Relaxed structures: Fe4Co3

In Fe4Co3 at 10 GPa, every Fe atom was replaced by Mo or Ru. Each began in the structure of Fe4Co3, and the atoms and the lattice relaxed at 10 GPa within its symmetry.

Fe4Co3 (R3), at 10 GPa, spin-polarized, relaxed in PBE (VASP):
{"group": "R3", "cell": {"a": 6.583, "c": 6.088}, "sites": [["Co", "9b", 0.1416, 0.4314, 0.8575], ["Fe", "3a", 0, 0, 0.8623], ["Fe", "9b", 0.0499, 0.8095, 0.5218]]}

Mo4Co3 (R3), at 10 GPa, spin-polarized, relaxed in PBE (VASP):
{"group": "R3", "cell": {"a": 6.962, "c": 6.52}, "sites": [["Co", "9b", 0.1453, 0.4311, 0.8596], ["Mo", "3a", 0, 0, 0.888], ["Mo", "9b", 0.0575, 0.8141, 0.511]]}

Ru4Co3 (R3), at 10 GPa, relaxed in PBE (VASP):
{"group": "R3", "cell": {"a": 6.807, "c": 6.281}, "sites": [["Co", "9b", 0.1412, 0.4274, 0.8573], ["Ru", "3a", 0, 0, 0.8732], ["Ru", "9b", 0.0468, 0.8076, 0.5183]]}
